Computed properties of Ga2Al2As3Bi (Cmm2)

Ga2Al2As3Bi was built from Ga2Al2As3Sb (Cmm2; itself made from AlAs by substitution) by replacing Sb by Bi.

We optimised the atoms and lattice with plane-wave r2SCAN in VASP, keeping the symmetry. We then ran the hybrid HSE06 (VASP) on the result. For comparison we relaxed it with PBEsol (VASP).

Computing times, on virtual CPUs of a shared Intel Xeon server
Method | k-points | One run
r2SCAN (VASP) | 5×5×5 | not given
PBEsol (VASP) | 5×5×5 | not given
SCAN (GPAW) | 5×5×5 | 2.1 min on 2 CPUs
HLE17 (VASP) | 5×5×5 | not given
r2SCANh (VASP) | 3×3×3 | not given
HSE06 (VASP) | 3×3×3 | not given
One run is the wall time to compute the 8-atom cell from scratch, at fixed geometry with those k-points, plus any analysis of its bands, orbitals and charges, which differs between methods.

Spin-orbit coupling is left out of the properties listed below, though the crystal holds Bi. The thermal expansion is from quasi-harmonic theory to first order, for the perfect crystal. Against 74 measured crystals, r2SCAN's mean coefficient was typically 10% off, and one time in ten 30% or more. PBEsol's was no worse, at 9% and 21%. The phonons were computed in supercells, with k-meshes of their own. The learned potential's expansion is only a rough guide: typically 10% off PBEsol's, and at times a third or more.

The crystal is orthorhombic (Cmm2). Its primitive cell in POSCAR format:
Ga2Al2As3Bi
1.0
4.1275 -4.1357 0
4.1275 4.1357 0
0 0 5.8364
Al Ga As Bi
2 2 3 1
Direct
0.7357 0.2643 0.9882
0.2643 0.7357 0.9882
0.7412 0.7412 0.5114
0.2588 0.2588 0.5114
0 0.5 0.7516
0.5 0.5 0.2528
0.5 0 0.7516
0 0 0.2449

At 0 K, r2SCAN finds no imaginary vibration at the zone centre.

Band gap (eV): r2SCAN gives 0.44, HSE06 gives 0.74, PBEsol gives 0.03
Formation energy (eV/atom): r2SCAN gives −0.353, PBEsol gives −0.209
Volume per atom (Å³): r2SCAN gives 24.91, PBEsol gives 24.85
Mean linear thermal expansion coefficient at 300 K (10⁻⁶/K): r2SCAN gives 5.36, PBEsol gives 4.61

In r2SCAN the gap is direct; the valence edge is mainly As p and Bi p; the conduction edge is mainly As s and Ga s.